Relaxed structures: In2ZnSnN4

In In2ZnSnN4, every Sn atom was replaced by Si, Ge, Zr or Hf. Each began in the structure of In2ZnSnN4, and the atoms and the lattice relaxed within its symmetry.

In2ZnSnN4 (Pm), relaxed in SCAN+rVV10 (VASP):
{"group": "Pm", "cell": {"a": 5.6, "b": 3.455, "c": 5.987, "beta": 90.1}, "sites": [["In", "1a", 0.495, 0, 0.6579], ["In", "1b", 0.5014, 0.5, 0.1752], ["N", "1a", 0.1096, 0, 0.6639], ["N", "1a", 0.6282, 0, 0.999], ["N", "1b", 0.1103, 0.5, 0.1676], ["N", "1b", 0.6348, 0.5, 0.5021], ["Sn", "1a", 0.9991, 0, 0.9916], ["Zn", "1b", 0.9944, 0.5, 0.5094]]}

In2ZnSiN4 (Pm), relaxed in r2SCAN (our DFT code):
{"group": "Pm", "cell": {"a": 5.392, "b": 3.241, "c": 6.009, "beta": 90.86}, "sites": [["In", "1a", 0.4895, 0, 0.6719], ["In", "1b", 0.5056, 0.5, 0.1635], ["N", "1a", 0.0979, 0, 0.71], ["N", "1a", 0.6762, 0, 0.9926], ["N", "1b", 0.1004, 0.5, 0.1158], ["N", "1b", 0.6218, 0.5, 0.4916], ["Si", "1a", 0.9997, 0, 0.9851], ["Zn", "1b", 0.9817, 0.5, 0.5361]]}

In2ZnSiN4 (Pm), relaxed in PBEsol (our DFT code):
{"group": "Pm", "cell": {"a": 5.402, "b": 3.241, "c": 5.924, "beta": 90.59}, "sites": [["In", "1a", 0.4895, 0, 0.6715], ["In", "1b", 0.502, 0.5, 0.1639], ["N", "1a", 0.0985, 0, 0.7073], ["N", "1a", 0.6749, 0, 0.9946], ["N", "1b", 0.0975, 0.5, 0.1239], ["N", "1b", 0.6258, 0.5, 0.4928], ["Si", "1a", 0.9984, 0, 0.9867], ["Zn", "1b", 0.9861, 0.5, 0.526]]}

In2ZnSiN4 (Pm), relaxed in SCAN+rVV10 (VASP):
{"group": "Pm", "cell": {"a": 5.389, "b": 3.235, "c": 5.942, "beta": 90.45}, "sites": [["In", "1a", 0.4905, 0, 0.6731], ["In", "1b", 0.5023, 0.5, 0.1651], ["N", "1a", 0.0985, 0, 0.7084], ["N", "1a", 0.6756, 0, 0.9949], ["N", "1b", 0.0978, 0.5, 0.1216], ["N", "1b", 0.6245, 0.5, 0.4929], ["Si", "1a", 0.9979, 0, 0.9855], ["Zn", "1b", 0.9858, 0.5, 0.5251]]}

In2ZnSiN4 (Pm), relaxed in HISS (our DFT code):
{"group": "Pm", "cell": {"a": 5.328, "b": 3.22, "c": 6.019, "beta": 91.14}, "sites": [["In", "1a", 0.4898, 0, 0.6721], ["In", "1b", 0.5096, 0.5, 0.1633], ["N", "1a", 0.0985, 0, 0.7109], ["N", "1a", 0.6752, 0, 0.9917], ["N", "1b", 0.1052, 0.5, 0.1092], ["N", "1b", 0.6155, 0.5, 0.4914], ["Si", "1a", 0.0018, 0, 0.9839], ["Zn", "1b", 0.9773, 0.5, 0.5443]]}

In2ZnGeN4 (Pm), relaxed in SCAN+rVV10 (VASP):
{"group": "Pm", "cell": {"a": 5.474, "b": 3.33, "c": 5.922, "beta": 90.2}, "sites": [["Ge", "1a", 0.9979, 0, 0.988], ["In", "1a", 0.4919, 0, 0.6661], ["In", "1b", 0.5034, 0.5, 0.1677], ["N", "1a", 0.1022, 0, 0.6909], ["N", "1a", 0.6582, 0, 0.996], ["N", "1b", 0.1023, 0.5, 0.1454], ["N", "1b", 0.6282, 0.5, 0.4968], ["Zn", "1b", 0.9886, 0.5, 0.5158]]}

In2ZnGeN4 (Pm), relaxed in HISS (our DFT code):
{"group": "Pm", "cell": {"a": 5.423, "b": 3.302, "c": 5.92, "beta": 90.3}, "sites": [["Ge", "1a", 0.9984, 0, 0.9878], ["In", "1a", 0.4929, 0, 0.6673], ["In", "1b", 0.5047, 0.5, 0.168], ["N", "1a", 0.1037, 0, 0.6943], ["N", "1a", 0.6578, 0, 0.9964], ["N", "1b", 0.104, 0.5, 0.1389], ["N", "1b", 0.6236, 0.5, 0.4962], ["Zn", "1b", 0.9878, 0.5, 0.5178]]}

In2ZnZrN4 (Pm), relaxed in PBEsol (our DFT code):
{"group": "Pm", "cell": {"a": 5.569, "b": 3.509, "c": 5.938, "beta": 90.58}, "sites": [["In", "1a", 0.4935, 0, 0.3453], ["In", "1b", 0.5011, 0.5, 0.8265], ["N", "1a", 0.1056, 0, 0.3324], ["N", "1a", 0.6286, 0, 0.0022], ["N", "1b", 0.1112, 0.5, 0.8374], ["N", "1b", 0.6346, 0.5, 0.4977], ["Zn", "1b", 0.9962, 0.5, 0.49], ["Zr", "1a", 0.002, 0, 0.0018]]}

In2ZnZrN4 (Pm), relaxed in SCAN+rVV10 (VASP):
{"group": "Pm", "cell": {"a": 5.574, "b": 3.514, "c": 5.947, "beta": 90.56}, "sites": [["In", "1a", 0.4941, 0, 0.3451], ["In", "1b", 0.5011, 0.5, 0.8258], ["N", "1a", 0.1062, 0, 0.3323], ["N", "1a", 0.6278, 0, 0.0016], ["N", "1b", 0.1118, 0.5, 0.8375], ["N", "1b", 0.634, 0.5, 0.4973], ["Zn", "1b", 0.9959, 0.5, 0.4915], ["Zr", "1a", 0.002, 0, 0.0021]]}

In2ZnZrN4 (Pm), relaxed in HISS (our DFT code):
{"group": "Pm", "cell": {"a": 5.532, "b": 3.504, "c": 5.938, "beta": 90.49}, "sites": [["In", "1a", 0.4956, 0, 0.3445], ["In", "1b", 0.5028, 0.5, 0.8266], ["N", "1a", 0.1081, 0, 0.3299], ["N", "1a", 0.6267, 0, 0.0011], ["N", "1b", 0.1134, 0.5, 0.8403], ["N", "1b", 0.6287, 0.5, 0.498], ["Zn", "1b", 0.9946, 0.5, 0.4901], ["Zr", "1a", 0.0029, 0, 0.0027]]}

In2ZnHfN4 (Pm), relaxed in PBEsol (our DFT code):
{"group": "Pm", "cell": {"a": 5.565, "b": 3.494, "c": 5.928, "beta": 90.58}, "sites": [["Hf", "1a", 0.0016, 0, 0.0014], ["In", "1a", 0.4926, 0, 0.3444], ["In", "1b", 0.5012, 0.5, 0.8272], ["N", "1a", 0.1049, 0, 0.3304], ["N", "1a", 0.6326, 0, 0.0024], ["N", "1b", 0.1107, 0.5, 0.8405], ["N", "1b", 0.6339, 0.5, 0.4981], ["Zn", "1b", 0.9954, 0.5, 0.4889]]}

In2ZnHfN4 (Pm), relaxed in SCAN+rVV10 (VASP):
{"group": "Pm", "cell": {"a": 5.565, "b": 3.486, "c": 5.927, "beta": 90.59}, "sites": [["Hf", "1a", 0.0015, 0, 0.0018], ["In", "1a", 0.4924, 0, 0.3435], ["In", "1b", 0.5013, 0.5, 0.8271], ["N", "1a", 0.1048, 0, 0.3287], ["N", "1a", 0.6345, 0, 0.0023], ["N", "1b", 0.111, 0.5, 0.8427], ["N", "1b", 0.6329, 0.5, 0.4982], ["Zn", "1b", 0.9943, 0.5, 0.4891]]}

In2ZnHfN4 (Pm), relaxed in HISS (our DFT code):
{"group": "Pm", "cell": {"a": 5.529, "b": 3.491, "c": 5.934, "beta": 90.45}, "sites": [["Hf", "1a", 0.0024, 0, 0.0023], ["In", "1a", 0.4948, 0, 0.344], ["In", "1b", 0.5029, 0.5, 0.8271], ["N", "1a", 0.1076, 0, 0.3286], ["N", "1a", 0.6298, 0, 0.0014], ["N", "1b", 0.1131, 0.5, 0.8428], ["N", "1b", 0.6282, 0.5, 0.4985], ["Zn", "1b", 0.994, 0.5, 0.4887]]}

In2ZnGeN4 (Pm), held on the lattice of In2ZnSnN4, relaxed in r2SCAN (our DFT code):
{"group": "Pm", "cell": {"a": 5.61, "b": 3.463, "c": 6.009, "beta": 90.08}, "sites": [["Ge", "1a", 0.9982, 0, 0.9859], ["In", "1a", 0.4917, 0, 0.6651], ["In", "1b", 0.5072, 0.5, 0.1663], ["N", "1a", 0.1018, 0, 0.6897], ["N", "1a", 0.6605, 0, 0.9982], ["N", "1b", 0.1059, 0.5, 0.1376], ["N", "1b", 0.6237, 0.5, 0.5003], ["Zn", "1b", 0.9838, 0.5, 0.5237]]}

In2ZnGeN4 (Pm), held on the lattice of In2ZnSnN4, relaxed in PBEsol (our DFT code):
{"group": "Pm", "cell": {"a": 5.603, "b": 3.454, "c": 5.986, "beta": 90.08}, "sites": [["Ge", "1a", 0.9982, 0, 0.9866], ["In", "1a", 0.4918, 0, 0.6649], ["In", "1b", 0.5059, 0.5, 0.1666], ["N", "1a", 0.102, 0, 0.6879], ["N", "1a", 0.659, 0, 0.9984], ["N", "1b", 0.1049, 0.5, 0.1413], ["N", "1b", 0.6257, 0.5, 0.5004], ["Zn", "1b", 0.9853, 0.5, 0.5206]]}

In2ZnGeN4 (Pm), held on the lattice of In2ZnSnN4, relaxed in SCAN+rVV10 (VASP):
{"group": "Pm", "cell": {"a": 5.6, "b": 3.455, "c": 5.987, "beta": 90.09}, "sites": [["Ge", "1a", 0.9978, 0, 0.9865], ["In", "1a", 0.4914, 0, 0.6647], ["In", "1b", 0.5066, 0.5, 0.1664], ["N", "1a", 0.1023, 0, 0.6891], ["N", "1a", 0.6596, 0, 0.9983], ["N", "1b", 0.1054, 0.5, 0.1421], ["N", "1b", 0.625, 0.5, 0.5005], ["Zn", "1b", 0.9847, 0.5, 0.5191]]}

In2ZnGeN4 (Pm), held on the lattice of In2ZnSnN4, relaxed in HISS (our DFT code):
{"group": "Pm", "cell": {"a": 5.547, "b": 3.435, "c": 5.966, "beta": 90.1}, "sites": [["Ge", "1a", 0.999, 0, 0.986], ["In", "1a", 0.492, 0, 0.6656], ["In", "1b", 0.5084, 0.5, 0.166], ["N", "1a", 0.1033, 0, 0.6917], ["N", "1a", 0.6602, 0, 0.9986], ["N", "1b", 0.1082, 0.5, 0.131], ["N", "1b", 0.6195, 0.5, 0.5001], ["Zn", "1b", 0.9822, 0.5, 0.5277]]}
